Relaxed structures: SnO2

Biaxial strain was applied to SnO2 in the (100) plane. Positive strain is tensile. The atoms and the rest of the lattice relaxed, so that the only stress is the imposed one.

SnO2 (P42/mnm), relaxed in optB88-vdW (VASP):
{"group": "P4_2/mnm", "cell": {"a": 4.806, "c": 3.241}, "sites": [["O", "4f", 0.1938, 0.8062, 0.5], ["Sn", "2a", 0, 0, 0]]}

SnO2 (P42/mnm), -1% biaxial strain in the (100) plane, relaxed in r2SCAN (VASP):
{"group": "Pnnm", "cell": {"a": 4.718, "b": 4.827, "c": 3.176}, "sites": [["O", "4g", 0.1983, 0.809, 0.5], ["Sn", "2a", 0, 0, 0]]}

SnO2 (P42/mnm), -1% biaxial strain in the (100) plane, relaxed in PBEsol (Quantum ESPRESSO):
{"group": "Pnnm", "cell": {"a": 4.723, "b": 4.834, "c": 3.181}, "sites": [["O", "4g", 0.1986, 0.8102, 0.5], ["Sn", "2a", 0, 0, 0]]}

SnO2 (P42/mnm), -1% biaxial strain in the (100) plane, relaxed in optB88-vdW (VASP):
{"group": "Pnnm", "cell": {"a": 4.758, "b": 4.87, "c": 3.209}, "sites": [["O", "4g", 0.1994, 0.8108, 0.5], ["Sn", "2a", 0, 0, 0]]}

SnO2 (P42/mnm), -1% biaxial strain in the (100) plane, relaxed in TM (VASP):
{"group": "Pnnm", "cell": {"a": 4.73, "b": 4.849, "c": 3.202}, "sites": [["O", "4g", 0.2003, 0.8114, 0.5], ["Sn", "2a", 0, 0, 0]]}

SnO2 (P42/mnm), +1% biaxial strain in the (100) plane, relaxed in r2SCAN (VASP):
{"group": "Pnnm", "cell": {"a": 4.706, "b": 4.813, "c": 3.24}, "sites": [["O", "4g", 0.1963, 0.8087, 0.5], ["Sn", "2a", 0, 0, 0]]}

SnO2 (P42/mnm), +1% biaxial strain in the (100) plane, relaxed in PBEsol (Quantum ESPRESSO):
{"group": "Pnnm", "cell": {"a": 4.707, "b": 4.818, "c": 3.245}, "sites": [["O", "4g", 0.1963, 0.8095, 0.5], ["Sn", "2a", 0, 0, 0]]}

SnO2 (P42/mnm), +1% biaxial strain in the (100) plane, relaxed in optB88-vdW (VASP):
{"group": "Pnnm", "cell": {"a": 4.742, "b": 4.854, "c": 3.274}, "sites": [["O", "4g", 0.197, 0.8099, 0.5], ["Sn", "2a", 0, 0, 0]]}

SnO2 (P42/mnm), +1% biaxial strain in the (100) plane, relaxed in TM (VASP):
{"group": "Pnnm", "cell": {"a": 4.716, "b": 4.825, "c": 3.267}, "sites": [["O", "4g", 0.1971, 0.81, 0.5], ["Sn", "2a", 0, 0, 0]]}

SnO2 (P42/mnm), +2% biaxial strain in the (100) plane, relaxed in r2SCAN (VASP):
{"group": "Pnnm", "cell": {"a": 4.645, "b": 4.861, "c": 3.272}, "sites": [["O", "4g", 0.1976, 0.8106, 0.5], ["Sn", "2a", 0, 0, 0]]}

SnO2 (P42/mnm), +2% biaxial strain in the (100) plane, relaxed in PBEsol (Quantum ESPRESSO):
{"group": "Pnnm", "cell": {"a": 4.645, "b": 4.866, "c": 3.278}, "sites": [["O", "4g", 0.1978, 0.8116, 0.5], ["Sn", "2a", 0, 0, 0]]}

SnO2 (P42/mnm), +2% biaxial strain in the (100) plane, relaxed in optB88-vdW (VASP):
{"group": "Pnnm", "cell": {"a": 4.679, "b": 4.902, "c": 3.306}, "sites": [["O", "4g", 0.1992, 0.8125, 0.5], ["Sn", "2a", 0, 0, 0]]}

SnO2 (P42/mnm), +2% biaxial strain in the (100) plane, relaxed in TM (VASP):
{"group": "Pnnm", "cell": {"a": 4.651, "b": 4.873, "c": 3.299}, "sites": [["O", "4g", 0.1988, 0.8122, 0.5], ["Sn", "2a", 0, 0, 0]]}

SnO2 (P42/mnm), +2% biaxial strain in the (100) plane, other dimensions held, relaxed in r2SCAN (VASP):
{"group": "Pnnm", "cell": {"a": 4.766, "b": 4.861, "c": 3.272}, "sites": [["O", "4g", 0.1947, 0.8084, 0.5], ["Sn", "2a", 0, 0, 0]]}

SnO2 (P42/mnm), +2% biaxial strain in the (100) plane, other dimensions held, relaxed in PBEsol (Quantum ESPRESSO):
{"group": "Pnnm", "cell": {"a": 4.77, "b": 4.866, "c": 3.278}, "sites": [["O", "4g", 0.1943, 0.809, 0.5], ["Sn", "2a", 0, 0, 0]]}

SnO2 (P42/mnm), +2% biaxial strain in the (100) plane, other dimensions held, relaxed in optB88-vdW (VASP):
{"group": "Pnnm", "cell": {"a": 4.806, "b": 4.902, "c": 3.306}, "sites": [["O", "4g", 0.1949, 0.8092, 0.5], ["Sn", "2a", 0, 0, 0]]}

SnO2 (P42/mnm), +2% biaxial strain in the (100) plane, other dimensions held, relaxed in TM (VASP):
{"group": "Pnnm", "cell": {"a": 4.777, "b": 4.873, "c": 3.299}, "sites": [["O", "4g", 0.1948, 0.809, 0.5], ["Sn", "2a", 0, 0, 0]]}
